Relaxed structures: Cd3ZnSe4

In Cd3ZnSe4, a fraction x of the Se atoms was replaced by S. Every composition used one cell of 8 atoms with 4 of these sites, and the atoms and the lattice relaxed.

Cd3ZnSe3S (Pm), relaxed in PBE:
{"group": "Pm", "cell": {"a": 6.017, "b": 4.241, "c": 8.498, "beta": 90.12}, "sites": [["Cd", "1a", 0.0059, 0, 0.7604], ["Cd", "1a", 0.9832, 0, 0.2382], ["Cd", "1b", 0.5053, 0.5, 0.4919], ["S", "1b", 0.7383, 0.5, 0.236], ["Se", "1a", 0.239, 0, 0.4949], ["Se", "1a", 0.2824, 0, 0.0058], ["Se", "1b", 0.737, 0.5, 0.7636], ["Zn", "1b", 0.5089, 0.5, 0.0092]]}

Cd3ZnSe2S2 (Pmm2), relaxed in PBE:
{"group": "Pmm2", "cell": {"a": 4.173, "b": 8.436, "c": 5.954}, "sites": [["Cd", "1d", 0.5, 0.5, 0.511], ["Cd", "2g", 0, 0.2405, 0.9865], ["S", "1a", 0, 0, 0.719], ["S", "1b", 0, 0.5, 0.7609], ["Se", "2h", 0.5, 0.2368, 0.2633], ["Zn", "1c", 0.5, 0, 0.5094]]}

Cd3ZnSeS3 (Pmm2), relaxed in PBE:
{"group": "Pmm2", "cell": {"a": 4.153, "b": 8.273, "c": 5.898}, "sites": [["Cd", "1d", 0.5, 0.5, 0.5065], ["Cd", "2g", 0, 0.2466, 0.0064], ["S", "1b", 0, 0.5, 0.7594], ["S", "2h", 0.5, 0.2404, 0.262], ["Se", "1a", 0, 0, 0.7167], ["Zn", "1c", 0.5, 0, 0.4806]]}

Cd3ZnS4 (Pmm2), relaxed in PBE:
{"group": "Pmm2", "cell": {"a": 4.088, "b": 8.217, "c": 5.817}, "sites": [["Cd", "1d", 0.5, 0.5, 0.4996], ["Cd", "2g", 0, 0.2391, 0.9992], ["S", "1a", 0, 0, 0.7165], ["S", "1b", 0, 0.5, 0.7612], ["S", "2h", 0.5, 0.2356, 0.2634], ["Zn", "1c", 0.5, 0, 0.4973]]}
